Relaxed structures: Ge3Si3N8

In Ge3Si3N8, one Si atom in 6 (6-fold site) was replaced by Al, Ga or In. All runs used one cell of 28 atoms, in which the atoms and the lattice relaxed.

Al substituting for Si (6-fold site) in Ge3Si3N8 (Imm2), 1 in 6, spin-polarized, relaxed in PBEsol (VASP):
28
Lattice="-5.6627 0 0.0195 0 -5.6766 0 -0.0277 0 8.0186" pbc="T T T"
Ge -0.035 0 0.007
N -1.45 -2.838 0.922
Ge -2.847 -4.258 1.002
N -4.211 -2.838 1.01
Ge -2.847 -1.418 1.002
N -4.19 0 1.141
N -1.503 0 1.154
Si -5.666 -2.838 2.021
N -2.838 -4.409 2.981
N -0.018 -4.361 3.01
N -2.838 -1.267 2.981
N -0.018 -1.316 3.01
Si -4.258 0 3.02
Si -1.428 0 3.012
Ge -2.85 -2.838 4.015
N -4.278 0 4.936
N -1.397 0 4.902
Ge -5.668 -4.259 5.04
Ge -5.668 -1.418 5.04
N -4.352 -2.838 5.075
N -1.358 -2.838 5.136
Si -2.818 0 6.017
N -2.801 -4.203 7.035
N -0.074 -4.148 6.973
Al -4.264 -2.838 7.034
Si -1.437 -2.838 7.022
N -2.801 -1.473 7.035
N -0.074 -1.529 6.973

Ga substituting for Si (6-fold site) in Ge3Si3N8 (Imm2), 1 in 6, relaxed in PBEsol (VASP):
28
Lattice="-5.6626 0 0.0162 0 -5.7029 0 -0.0229 0 8.0485" pbc="T T T"
Ge -0.036 0 0.028
N -1.446 -2.851 0.925
Ge -2.835 -4.278 1.022
N -4.191 -2.851 1.049
Ge -2.835 -1.425 1.022
N -4.181 0 1.141
N -1.505 0 1.167
Si -5.667 -2.851 2.033
N -2.836 -4.432 2.993
N -0.017 -4.383 3.019
N -2.836 -1.271 2.993
N -0.017 -1.32 3.019
Si -4.255 0 3.03
Si -1.427 0 3.023
Ge -2.845 -2.851 4.023
N -1.392 0 4.908
Ge -0.015 -4.28 5.022
Ge -0.015 -1.423 5.022
N -4.28 0 4.955
N -4.37 -2.851 5.055
N -1.359 -2.851 5.155
Si -2.809 0 6.014
N -0.105 -4.189 6.99
Si -1.434 -2.851 7.045
N -0.105 -1.514 6.99
N -2.761 -4.243 7.066
Ga -4.261 -2.851 7.056
N -2.761 -1.46 7.066

In substituting for Si (6-fold site) in Ge3Si3N8 (Imm2), 1 in 6, relaxed in PBEsol (VASP):
28
Lattice="-5.7232 0 0.0014 0 -5.7362 0 -0.0019 0 8.1194" pbc="T T T"
Ge -0.051 0 0.048
N -1.449 -2.868 0.936
Ge -2.839 -4.311 1.06
Ge -2.839 -1.425 1.06
N -4.217 0 1.138
N -4.2 -2.868 1.162
N -1.514 0 1.194
Si -5.718 -2.868 2.065
N -2.849 -4.469 3.016
N -0.022 -4.421 3.043
N -2.849 -1.267 3.016
N -0.022 -1.315 3.043
Si -4.29 0 3.048
Si -1.434 0 3.047
Ge -2.868 -2.868 4.025
N -1.396 0 4.924
Ge -0.026 -4.312 5.033
N -4.447 -2.868 4.972
Ge -0.026 -1.425 5.033
N -4.313 0 4.99
N -1.373 -2.868 5.191
Si -2.804 0 6.044
N -0.16 -4.258 7.03
N -0.16 -1.479 7.03
N -2.702 -4.311 7.136
In -4.281 -2.868 7.112
Si -1.43 -2.868 7.099
N -2.702 -1.425 7.136
